Crystal record: Ru3Co2Ni (P-3m1)

This crystal was derived from Fe3Co2Ni (P-3m1; itself made from CoFe by substitution) by replacing Fe by Ru.

The geometry is from PBE (Quantum ESPRESSO, 50 Ry cutoff) under symmetry constraints. Single-point runs followed with r2SCAN (VASP). Values from the machine-learned potential SevenNet-0 follow a separate relaxation.

Computing times, on virtual CPUs of a shared server
Method | k-points | One run
PBE (Quantum ESPRESSO) | 12×12×8 | 2.6 min on 16 CPUs
r2SCAN (VASP) | 12×12×8 | not given
SevenNet-0 | n/a | under 1 s on 1 CPU
One run is the wall time to compute the 6-atom cell from scratch, at fixed geometry with those k-points, plus any analysis of its bands, orbitals and charges, which differs between methods.

The density of states is a broadened average over interpolated bands, and can be 20% or more from the value at the Fermi level itself. Bulk Ru3Co2Ni was computed with parallel spins. At its relaxed geometry under PBE, the lower of two antiparallel starts ends about 35 meV per magnetic atom higher, and no other order was tried.

The crystal is trigonal (P-3m1). Its primitive cell in JSON:
{"lattice_angstrom": [[4.1237, 0.0, 0.0], [-2.0619, 3.5712, 0.0], [0.0, 0.0, 5.088]], "species": ["Ru", "Ru", "Ru", "Co", "Co", "Ni"], "fractional": [[0.0, 0.0, 0.0], [0.3333, 0.6667, 0.7189], [0.6667, 0.3333, 0.2811], [0.3333, 0.6667, 0.2325], [0.6667, 0.3333, 0.7675], [0.0, 0.0, 0.5]]}

At 0 K, SevenNet-0 finds it unstable, with imaginary vibration in a supercell of 48 atoms (down to 77i cm⁻¹). In PBE it is unstable against its elements.

Property | PBE | SevenNet-0 | r2SCAN
Formation energy (eV/atom) | 0.285 | 0.167 | n/a
Spin moment per atom (μB) | 0.60 | n/a | 0.97
Volume per atom (Å³) | 12.49 | 12.11 | n/a
Bulk modulus (GPa) | n/a | 245 | n/a
Density of states at E_F (states/eV per atom) | 1.36 | n/a | 1.08

It has no band gap in PBE, and the states at the Fermi level are mainly Ru d and Co d. In VASP, PBE gives a spin moment per atom of 0.54 μB. LDA in the program VASP disagrees on the spin moment per atom, giving 0.00 μB.